Crystal record: SrNb2O6 (Pbcn)

SrNb2O6 was modelled from CaNb2O6 (Pbcn) by replacing Ca by Sr.

Method
Structure relaxed by r2SCAN in the program VASP. Also run on that structure: the hybrid HSE06 (VASP). Relaxed separately: PBEsol (VASP) and the machine-learned potential MACE-MPA-0.

Computing times, on virtual CPUs of a shared Intel Xeon server
Method | k-points | One run
r2SCAN (VASP) | 2×4×4 | 5.4 min on 16 CPUs
PBEsol (VASP) | 2×4×4 | 2.8 min on 12 CPUs
HSE06 (VASP) | 1×2×3 | 17 min on 16 CPUs
MACE-MPA-0 | n/a | 1.2 s on 1 CPU
One run is the wall time to compute the 36-atom cell from scratch, at fixed geometry with those k-points, plus any analysis of its bands, orbitals and charges, which differs between methods.

Properties
Method | Band gap (eV) | Formation energy (eV/atom) | Volume per atom (Å³) | Bulk modulus (GPa)
r2SCAN | 4.23 | −3.172 | 13.47 | n/a
HSE06 | 5.35 | n/a | n/a | n/a
PBEsol | 3.77 | −2.971 | 13.26 | n/a
MACE-MPA-0 | n/a | −2.951 | 14.11 | 85

In r2SCAN the valence edge is mainly O p; the conduction edge is mainly Nb d.

Experiment
A sample of this composition has been made, with a cell that fits P21/c (Parim et al., 2026).

Stability
At 0 K, MACE-MPA-0 finds no imaginary vibration in a supercell of 72 atoms.

Structure
{"space_group": "Pbcn (No. 60)", "abc_angstrom": [15.449, 5.924, 5.299], "angles": [90, 90, 90], "sites": [["O", "8d", 0.0934, 0.103, 0.8908], ["O", "8d", 0.3957, 0.0578, 0.0229], ["O", "8d", 0.2437, 0.3522, 0.1244], ["Sr", "4c", 0, 0.2334, 0.25], ["Nb", "8d", 0.3316, 0.1832, 0.3032]]}

Sr has 8 O at 2.49 to 2.78 Å; Nb has 5 O at 1.78 to 2.09 Å.